Relaxed structures: SnSe

Films of SnSe with (110) faces were cut to different thicknesses. Each has the bulk's composition, and bare surfaces. The in-plane lattice was held at the bulk's, and all atoms relaxed.

SnSe (Fm-3m), relaxed in revTPSS (VASP):
{"group": "Fm-3m", "cell": {"a": 5.988}, "sites": [["Se", "4b", 0, 0, 0.5], ["Sn", "4a", 0, 0, 0]]}

SnSe (Fm-3m), relaxed in optB88-vdW (CP2K):
{"group": "Fm-3m", "cell": {"a": 6.133}, "sites": [["Se", "4b", 0, 0, 0.5], ["Sn", "4a", 0, 0, 0]]}

The (110) surface of SnSe (Fm-3m), 6.3 Å film, relaxed in PBEsol (Quantum ESPRESSO):
6
Lattice="4.2022 0 0 0 5.9428 0 0 0 17.2076" pbc="T T F"
Se 2.101 0 6.624
Sn 2.101 2.971 6.612
Sn 0 0 8.604
Se 0 2.971 8.604
Se 2.101 0 10.584
Sn 2.101 2.971 10.596

The (110) surface of SnSe (Fm-3m), 6.3 Å film, relaxed in revTPSS (VASP):
6
Lattice="4.2343 0 0 0 5.9882 0 0 0 17.2076" pbc="T T F"
Se 2.117 0 6.618
Sn 2.117 2.994 6.603
Sn 0 0 8.604
Se 0 2.994 8.604
Se 2.117 0 10.59
Sn 2.117 2.994 10.604

The (110) surface of SnSe (Fm-3m), 6.3 Å film, relaxed in optB88-vdW (CP2K):
6
Lattice="4.337 0 0 0 6.1335 0 0 0 17.2076" pbc="T T F"
Sn 2.169 3.067 6.54
Se 2.169 0 6.553
Sn 0 0 8.604
Se 0 3.067 8.604
Se 2.169 0 10.654
Sn 2.169 3.067 10.668

The (110) surface of SnSe (Fm-3m), 8.4 Å film, relaxed in PBEsol (Quantum ESPRESSO):
8
Lattice="4.2022 0 0 0 5.9428 0 0 0 19.3114" pbc="T T F"
Sn 2.101 2.971 6.534
Se 2.101 0 6.62
Se 0 2.971 8.342
Sn 0 0 8.424
Sn 2.101 2.971 10.887
Se 2.101 0 10.97
Se 0 2.971 12.692
Sn 0 0 12.777

The (110) surface of SnSe (Fm-3m), 8.4 Å film, relaxed in revTPSS (VASP):
8
Lattice="4.2343 0 0 0 5.9882 0 0 0 19.3114" pbc="T T F"
Sn 2.117 2.994 6.4
Se 2.117 0 6.672
Se 0 2.994 8.191
Sn 0 0 8.47
Sn 2.117 2.994 10.842
Se 2.117 0 11.121
Se 0 2.994 12.639
Sn 0 0 12.911

The (110) surface of SnSe (Fm-3m), 8.4 Å film, relaxed in optB88-vdW (CP2K):
8
Lattice="4.337 0 0 0 6.1335 0 0 0 19.3114" pbc="T T F"
Sn 2.169 3.067 6.366
Se 2.169 0 6.542
Se 0 3.067 8.192
Sn 0 0 8.365
Sn 2.169 3.067 10.947
Se 2.169 0 11.119
Se 0 3.067 12.769
Sn 0 0 12.946

The (110) surface of SnSe (Fm-3m), 10.5 Å film, relaxed in PBEsol (Quantum ESPRESSO):
10
Lattice="4.2022 0 0 0 5.9428 0 0 0 21.4152" pbc="T T F"
Se 2.101 0 6.644
Sn 2.101 2.971 6.635
Sn 0 0 8.536
Se 0 2.971 8.541
Se 2.101 0 10.708
Sn 2.101 2.971 10.708
Sn 0 0 12.879
Se 0 2.971 12.874
Se 2.101 0 14.771
Sn 2.101 2.971 14.781

The (110) surface of SnSe (Fm-3m), 10.5 Å film, relaxed in revTPSS (VASP):
10
Lattice="4.2343 0 0 0 5.9882 0 0 0 21.4152" pbc="T T F"
Se 2.117 0 6.629
Sn 2.117 2.994 6.607
Sn 0 0 8.525
Se 0 2.994 8.517
Se 2.117 0 10.708
Sn 2.117 2.994 10.708
Sn 0 0 12.891
Se 0 2.994 12.898
Se 2.117 0 14.786
Sn 2.117 2.994 14.808

The (110) surface of SnSe (Fm-3m), 10.5 Å film, relaxed in optB88-vdW (CP2K):
10
Lattice="4.337 0 0 0 6.1335 0 0 0 21.4152" pbc="T T F"
Se 2.169 0 6.486
Sn 2.169 3.067 6.47
Sn 0 0 8.431
Se 0 3.067 8.424
Se 2.169 0 10.708
Sn 2.169 3.067 10.708
Sn 0 0 12.984
Se 0 3.067 12.992
Se 2.169 0 14.929
Sn 2.169 3.067 14.945

The (110) surface of SnSe (Fm-3m), 12.6 Å film, relaxed in PBEsol (Quantum ESPRESSO):
12
Lattice="4.2022 0 0 0 5.9428 0 0 0 23.519" pbc="T T F"
Se 2.101 0 6.537
Sn 2.101 2.971 6.562
Sn 0 0 8.369
Se 0 2.971 8.399
Se 2.101 0 10.796
Sn 2.101 2.971 10.837
Sn 0 0 12.682
Se 0 2.971 12.723
Se 2.101 0 15.12
Sn 2.101 2.971 15.15
Sn 0 0 16.957
Se 0 2.971 16.982

The (110) surface of SnSe (Fm-3m), 12.6 Å film, relaxed in revTPSS (VASP):
12
Lattice="4.2343 0 0 0 5.9882 0 0 0 23.519" pbc="T T F"
Sn 2.117 2.994 6.442
Se 2.117 0 6.527
Se 0 2.994 8.266
Sn 0 0 8.353
Sn 2.117 2.994 10.787
Se 2.117 0 10.861
Sn 0 0 12.732
Se 0 2.994 12.658
Sn 2.117 2.994 15.166
Se 2.117 0 15.253
Se 0 2.994 16.992
Sn 0 0 17.077

The (110) surface of SnSe (Fm-3m), 12.6 Å film, relaxed in optB88-vdW (CP2K):
12
Lattice="4.337 0 0 0 6.1335 0 0 0 23.519" pbc="T T F"
Sn 2.169 3.067 6.293
Se 2.169 0 6.354
Se 0 3.067 8.141
Sn 0 0 8.198
Se 2.169 0 10.839
Sn 2.169 3.067 10.8
Sn 0 0 12.719
Se 0 3.067 12.68
Sn 2.169 3.067 15.321
Se 2.169 0 15.378
Sn 0 0 17.226
Se 0 3.067 17.165
